Relaxed structures: Co2Cu3

In Co2Cu3, every Co atom was replaced by Al, Ni or Ru. Each began in the structure of Co2Cu3, and the atoms and the lattice relaxed within its symmetry.

Al2Cu3 (R-3m), relaxed in PBEsol (VASP):
{"group": "R-3m", "cell": {"a": 2.702, "c": 31.008}, "sites": [["Al", "6c", 0, 0, 0.295], ["Cu", "3b", 0, 0, 0.5], ["Cu", "6c", 0, 0, 0.1032]]}

Ni2Cu3 (R-3m), spin-polarized, relaxed in PBEsol (VASP):
{"group": "R-3m", "cell": {"a": 2.485, "c": 30.602}, "sites": [["Cu", "3b", 0, 0, 0.5], ["Cu", "6c", 0, 0, 0.0986], ["Ni", "6c", 0, 0, 0.3011]]}

Al2Cu3 (R-3m), held on the lattice of Co2Cu3, relaxed in PBEsol (VASP):
{"group": "R-3m", "cell": {"a": 2.485, "c": 30.712}, "sites": [["Al", "6c", 0, 0, 0.2961], ["Cu", "3b", 0, 0, 0.5], ["Cu", "6c", 0, 0, 0.1027]]}
